Relaxed structures: ZrTi2Nb2N5

Films of ZrTi2Nb2N5 with (110) faces were cut to different thicknesses. Each has the bulk's composition, and bare surfaces. The in-plane lattice was held at the bulk's, and all atoms relaxed.

ZrTi2Nb2N5 (I4mm), relaxed in r2SCAN+D3(BJ):
{"group": "I4mm", "cell": {"a": 3.083, "c": 22.026}, "sites": [["N", "2a", 0, 0, 0.1071], ["N", "2a", 0, 0, 0.2956], ["N", "2a", 0, 0, 0.4976], ["N", "2a", 0, 0, 0.7001], ["N", "2a", 0, 0, 0.8992], ["Nb", "2a", 0, 0, 0.0077], ["Nb", "2a", 0, 0, 0.5991], ["Ti", "2a", 0, 0, 0.2039], ["Ti", "2a", 0, 0, 0.7948], ["Zr", "2a", 0, 0, 0.3949]]}

The (110) surface of ZrTi2Nb2N5 (I4mm), 4.4 Å film, relaxed in r2SCAN:
20
Lattice="4.375 0 0 -2.1875 11.0653 0 0 0 15.1766" pbc="T T F"
N 0 0.015 6.294
N 2.187 2.329 6.346
N 0 4.431 6.548
N 2.187 6.554 6.45
Zr 2.187 8.833 6.462
Nb 0 2.197 6.65
Ti 2.187 4.452 6.621
N 0 8.799 6.613
Nb 2.187 0.149 6.66
Ti 0 6.502 6.663
Nb 0 0.149 8.516
Nb 2.187 2.197 8.527
Ti 2.187 6.502 8.514
N 2.187 4.431 8.628
Ti 0 4.452 8.555
N 2.187 8.799 8.563
N 0 6.554 8.726
Zr 0 8.833 8.715
N 0 2.329 8.831
N 2.187 0.015 8.882

The (110) surface of ZrTi2Nb2N5 (I4mm), 4.4 Å film, relaxed in PBEsol:
20
Lattice="4.3525 0 0 -2.1763 10.9354 0 0 0 15.1766" pbc="T T F"
N 0 0.036 6.368
N 2.176 2.27 6.396
N 0 4.39 6.495
N 2.176 6.48 6.468
N 0 8.695 6.541
Zr 2.176 8.718 6.486
Nb 2.176 0.074 6.63
Nb 0 2.218 6.628
Ti 2.176 4.404 6.639
Ti 0 6.455 6.659
Nb 0 0.074 8.546
Nb 2.176 2.218 8.549
Ti 0 4.404 8.538
Ti 2.176 6.455 8.518
N 2.176 8.695 8.635
N 2.176 4.39 8.682
N 0 6.48 8.709
Zr 0 8.718 8.69
N 2.176 0.036 8.808
N 0 2.27 8.78

The (110) surface of ZrTi2Nb2N5 (I4mm), 4.4 Å film, relaxed in r2SCAN+D3(BJ):
20
Lattice="4.3595 0 0 -2.1797 11.0148 0 0 0 15.1766" pbc="T T F"
N 0 0.016 6.295
N 2.18 2.316 6.346
N 0 4.413 6.542
N 2.18 6.525 6.451
Zr 2.18 8.793 6.457
Nb 0 2.191 6.647
Ti 2.18 4.43 6.621
N 0 8.757 6.61
Nb 2.18 0.139 6.657
Ti 0 6.48 6.66
Nb 0 0.139 8.519
Nb 2.18 2.191 8.529
Ti 2.18 6.48 8.517
Ti 0 4.43 8.556
N 2.18 4.413 8.634
N 2.18 8.757 8.566
N 0 6.525 8.725
Zr 0 8.793 8.72
N 0 2.316 8.831
N 2.18 0.016 8.881

The (110) surface of ZrTi2Nb2N5 (I4mm), 6.5 Å film, relaxed in r2SCAN:
30
Lattice="4.375 0 0 -2.1875 11.0653 0 0 0 17.3531" pbc="T T F"
N 0 0.035 6.349
N 2.187 2.3 6.392
N 0 8.838 6.361
N 0 4.432 6.51
N 2.187 6.537 6.466
Zr 2.187 8.785 6.516
Nb 2.187 0.134 6.642
Nb 0 2.217 6.66
Ti 2.187 4.485 6.703
Ti 0 6.507 6.684
Nb 0 0.145 8.677
Nb 2.187 2.14 8.677
N 0 2.394 8.677
N 2.187 4.402 8.677
Ti 0 4.525 8.677
N 0 6.554 8.677
Ti 2.187 6.578 8.677
Zr 0 8.729 8.677
N 2.187 8.869 8.677
N 0 10.975 8.677
Nb 2.187 0.134 10.712
Nb 0 2.217 10.693
Ti 2.187 4.485 10.65
Ti 0 6.507 10.669
N 0 4.432 10.843
Zr 2.187 8.785 10.837
N 2.187 6.537 10.887
N 0 0.035 11.004
N 2.187 2.3 10.961
N 0 8.838 10.992

The (110) surface of ZrTi2Nb2N5 (I4mm), 6.5 Å film, relaxed in PBEsol:
30
Lattice="4.3525 0 0 -2.1763 10.9354 0 0 0 17.3531" pbc="T T F"
N 0 0.041 6.358
N 2.176 2.264 6.4
N 0 8.731 6.36
N 0 4.384 6.513
N 2.176 6.462 6.481
Zr 2.176 8.694 6.532
Nb 2.176 0.1 6.645
Nb 0 2.208 6.665
Ti 2.176 4.417 6.712
Ti 0 6.446 6.696
Nb 0 0.112 8.677
Nb 2.176 2.138 8.677
N 0 2.338 8.677
N 2.176 4.359 8.677
Ti 0 4.453 8.677
N 0 6.479 8.677
Ti 2.176 6.505 8.677
Zr 0 8.651 8.677
N 2.176 8.754 8.677
N 0 10.878 8.677
Ti 2.176 4.417 10.641
Nb 2.176 0.1 10.708
Nb 0 2.208 10.688
Ti 0 6.446 10.657
N 0 4.384 10.84
Zr 2.176 8.694 10.821
N 2.176 6.462 10.872
N 0 0.041 10.995
N 2.176 2.264 10.953
N 0 8.731 10.993

The (110) surface of ZrTi2Nb2N5 (I4mm), 6.5 Å film, relaxed in r2SCAN+D3(BJ):
30
Lattice="4.3595 0 0 -2.1797 11.0148 0 0 0 17.3531" pbc="T T F"
N 0 0.034 6.344
N 2.18 2.291 6.388
N 0 8.794 6.359
N 0 4.413 6.51
N 2.18 6.507 6.466
Zr 2.18 8.746 6.515
Nb 2.18 0.129 6.64
Nb 0 2.208 6.659
Ti 2.18 4.461 6.703
Ti 0 6.483 6.685
Nb 0 0.139 8.677
Nb 2.18 2.133 8.677
N 0 2.383 8.677
N 2.18 4.383 8.677
Ti 0 4.502 8.677
N 0 6.524 8.677
Ti 2.18 6.549 8.677
Zr 0 8.692 8.677
N 2.18 8.828 8.677
N 0 10.926 8.677
Nb 2.18 0.129 10.713
Nb 0 2.208 10.694
Ti 2.18 4.461 10.65
Ti 0 6.483 10.668
N 0 4.413 10.843
Zr 2.18 8.746 10.838
N 2.18 6.507 10.887
N 0 0.034 11.009
N 2.18 2.291 10.965
N 0 8.794 10.994

The (110) surface of ZrTi2Nb2N5 (I4mm), 8.7 Å film, relaxed in r2SCAN:
40
Lattice="4.375 0 0 -2.1875 11.0653 0 0 0 19.5297" pbc="T T F"
N 0 0.023 6.197
N 2.187 2.346 6.286
N 0 8.777 6.392
N 2.187 6.532 6.536
Zr 2.187 8.82 6.457
Nb 2.187 0.177 6.579
Nb 0 2.208 6.624
N 0 4.449 6.589
Ti 2.187 4.431 6.707
Ti 0 6.492 6.711
Nb 0 0.115 8.498
Nb 2.187 2.161 8.552
N 2.187 8.846 8.568
N 0 2.319 8.732
N 2.187 4.412 8.662
N 0 6.569 8.669
Ti 2.187 6.569 8.74
Zr 0 8.821 8.678
N 0 11.05 8.731
Ti 0 4.469 8.755
N 2.187 2.319 10.798
Ti 2.187 4.469 10.774
Ti 0 6.569 10.79
N 2.187 11.05 10.799
N 0 4.412 10.868
N 2.187 6.569 10.861
Zr 2.187 8.821 10.852
Nb 2.187 0.115 11.031
Nb 0 2.161 10.977
N 0 8.846 10.962
Ti 0 4.431 12.823
Ti 2.187 6.492 12.819
Nb 2.187 2.208 12.906
N 2.187 4.449 12.941
Nb 0 0.177 12.95
N 0 6.532 12.994
Zr 0 8.82 13.072
N 2.187 8.777 13.138
N 0 2.346 13.244
N 2.187 0.023 13.332

The (110) surface of ZrTi2Nb2N5 (I4mm), 8.7 Å film, relaxed in PBEsol:
40
Lattice="4.3525 0 0 -2.1763 10.9354 0 0 0 19.5297" pbc="T T F"
N 0 0.038 6.246
N 2.176 2.29 6.319
N 0 8.693 6.388
Zr 2.176 8.718 6.484
Nb 2.176 0.124 6.604
Nb 0 2.203 6.646
N 0 4.395 6.585
N 2.176 6.459 6.551
Ti 2.176 4.374 6.722
Ti 0 6.434 6.721
Nb 0 0.088 8.539
Nb 2.176 2.161 8.586
N 2.176 8.734 8.588
N 2.176 0 8.726
N 0 2.281 8.73
N 2.176 4.373 8.679
N 0 6.488 8.68
Ti 2.176 6.498 8.742
Zr 0 8.718 8.686
Ti 0 4.414 8.755
N 0 0 10.803
N 2.176 2.281 10.799
Ti 2.176 4.414 10.775
Ti 0 6.498 10.787
N 2.176 6.488 10.849
Zr 2.176 8.718 10.844
Nb 0 2.161 10.943
N 0 4.373 10.851
N 0 8.734 10.942
Nb 2.176 0.088 10.991
Ti 0 4.374 12.807
Ti 2.176 6.434 12.808
Nb 0 0.124 12.926
Nb 2.176 2.203 12.884
N 2.176 4.395 12.945
N 0 6.459 12.978
Zr 0 8.718 13.046
N 2.176 8.693 13.141
N 0 2.29 13.21
N 2.176 0.038 13.284

The (110) surface of ZrTi2Nb2N5 (I4mm), 8.7 Å film, relaxed in r2SCAN+D3(BJ):
40
Lattice="4.3595 0 0 -2.1797 11.0148 0 0 0 19.5297" pbc="T T F"
N 0 0.026 6.197
N 2.18 2.331 6.283
N 0 8.738 6.391
N 2.18 6.503 6.537
Zr 2.18 8.78 6.459
Nb 2.18 0.165 6.585
Nb 0 2.202 6.628
N 0 4.429 6.587
Ti 2.18 4.411 6.709
Ti 0 6.468 6.712
Nb 0 0.108 8.502
Nb 2.18 2.157 8.554
N 2.18 8.803 8.571
N 0 2.307 8.736
N 2.18 4.395 8.665
N 0 6.538 8.672
Ti 2.18 6.541 8.742
Zr 0 8.78 8.682
N 0 11.003 8.736
Ti 0 4.449 8.757
N 2.18 2.307 10.793
Ti 2.18 4.449 10.773
Ti 0 6.541 10.788
Zr 2.18 8.78 10.848
N 2.18 11.003 10.793
N 0 4.395 10.865
N 2.18 6.538 10.858
Nb 2.18 0.108 11.027
Nb 0 2.157 10.975
N 0 8.803 10.959
Ti 0 4.411 12.821
Ti 2.18 6.468 12.818
Nb 0 0.165 12.945
Nb 2.18 2.202 12.902
N 2.18 4.429 12.942
N 0 6.503 12.993
N 2.18 8.738 13.139
Zr 0 8.78 13.07
N 0 2.331 13.246
N 2.18 0.026 13.333
